Relaxed structures: Sr2NF

The outermost plane of F on both faces of a (11-20) film of Sr2NF was replaced by H, Cl or Br. The film has 16 atoms in its cell. They relaxed, at the in-plane lattice that an earlier step gave it.

A (11-20) film of Sr2NF, about 8 Å thick ({110} on the underlying cubic axes), relaxed in PBE (GPAW):
16
Lattice="6.6108 0.0005 0 -2.173 6.194 0 0 0 18.6773" pbc="T T F"
Sr 1.36 1.453 6.54
Sr 3.078 4.741 6.54
N 3.305 0 6.801
F -1.086 3.097 6.915
F 0 0 8.148
N 2.219 3.097 8.133
Sr 4.262 1.571 8.356
Sr 0.176 4.623 8.356
Sr 1.263 1.526 10.321
Sr 3.175 4.668 10.321
N 3.305 0 10.544
F -1.086 3.097 10.529
F 0 0 11.762
N 2.219 3.097 11.877
Sr 4.164 1.644 12.137
Sr 0.274 4.55 12.137

A (11-20) film of Sr2NF, about 8 Å thick ({110} on the underlying cubic axes), with H for the outermost F, relaxed in PBE (GPAW):
16
Lattice="6.6108 0.0005 0 -2.173 6.194 0 0 0 18.5793" pbc="T T F"
Sr 1.38 1.441 6.482
Sr 3.058 4.753 6.482
N 3.305 0 6.779
H -1.086 3.097 6.802
F 0 0 8.1
N 2.219 3.097 8.08
Sr 4.262 1.568 8.322
Sr 0.176 4.626 8.322
Sr 1.263 1.529 10.258
Sr 3.175 4.665 10.258
N 3.305 0 10.499
F -1.086 3.097 10.479
H 0 0 11.777
N 2.219 3.097 11.8
Sr 4.145 1.656 12.097
Sr 0.293 4.538 12.097

A (11-20) film of Sr2NF, about 8 Å thick ({110} on the underlying cubic axes), with Cl for the outermost F, relaxed in PBE (GPAW):
16
Lattice="6.6108 0.0005 0 -2.173 6.194 0 0 0 18.5793" pbc="T T F"
Cl -1.086 3.097 5.981
Sr 1.473 1.396 6.431
Sr 2.965 4.799 6.431
N 3.305 0 6.913
F 0 0 8.074
N 2.219 3.097 8.079
Sr 4.258 1.571 8.381
Sr 0.18 4.623 8.381
Sr 1.266 1.526 10.198
Sr 3.172 4.668 10.198
N 3.305 0 10.501
F -1.086 3.097 10.505
N 2.219 3.097 11.666
Sr 4.051 1.702 12.148
Sr 0.387 4.493 12.148
Cl 0 0 12.598

A (11-20) film of Sr2NF, about 8 Å thick ({110} on the underlying cubic axes), with Br for the outermost F, relaxed in PBE (GPAW):
16
Lattice="6.6108 0.0005 0 -2.173 6.194 0 0 0 18.5793" pbc="T T F"
Br -1.086 3.097 5.649
Sr 1.516 1.376 6.403
Sr 2.922 4.819 6.403
N 3.305 0 6.974
F 0 0 8.057
N 2.219 3.097 8.067
Sr 4.258 1.577 8.414
Sr 0.18 4.618 8.414
Sr 1.266 1.521 10.165
Sr 3.172 4.674 10.165
N 3.305 0 10.512
F -1.086 3.097 10.522
N 2.219 3.097 11.605
Sr 4.009 1.722 12.176
Sr 0.429 4.473 12.176
Br 0 0 12.931
